MgPdRuGe2 (I-4m2)

MgPdRuGe2 was modelled from CaPdRuGe2 (I-4m2) by replacing Ca by Mg.

We optimised the atoms and lattice with plane-wave PBEsol in VASP, keeping the symmetry. For comparison we relaxed it with the machine-learned potential MACE-MPA-0.

Computing times, on virtual CPUs of a shared Intel Xeon server
Method | k-points | One run
PBEsol (VASP) | 9×9×9 | 44 s on 2 CPUs
r2SCAN (VASP) | 9×9×9 | 3.3 min on 1 CPU
OFR2 (VASP) | 9×9×9 | 4.2 min on 1 CPU
MACE-MPA-0 | n/a | under 1 s on 1 CPU
One run is the wall time to compute the 5-atom cell from scratch, at fixed geometry with those k-points, plus any analysis of its bands, orbitals and charges, which differs between methods.

A machine-learned potential finds that this structure, once disturbed, distorts and gains at least 6 meV per atom. The density of states is a broadened average over interpolated bands, and can be 20% or more from the value at the Fermi level itself.

Property | Method and value
Formation energy (eV/atom) | PBEsol gives −0.321, MACE-MPA-0 gives −0.319
Volume per atom (Å³) | PBEsol gives 17.00, MACE-MPA-0 gives 17.56
Bulk modulus (GPa) | MACE-MPA-0 gives 114
Density of states at E_F (states/eV per atom) | PBEsol gives 0.45

It has no band gap in PBEsol.

At 0 K, MACE-MPA-0 finds it unstable, with imaginary vibration in a supercell of 40 atoms (down to 47i cm⁻¹).

data_MgPdRuGe2
_symmetry_space_group_name_H-M 'I-4m2'
_symmetry_Int_Tables_number 119
_cell_length_a 4.1
_cell_length_b 4.1
_cell_length_c 10.112
_cell_angle_alpha 90
_cell_angle_beta 90
_cell_angle_gamma 90
loop_
_atom_site_label
_atom_site_fract_x
_atom_site_fract_y
_atom_site_fract_z
Mg1 0 0 0
Ge1 0 0 0.3803
Ru1 0.5 0 0.25
Pd1 0 0.5 0.25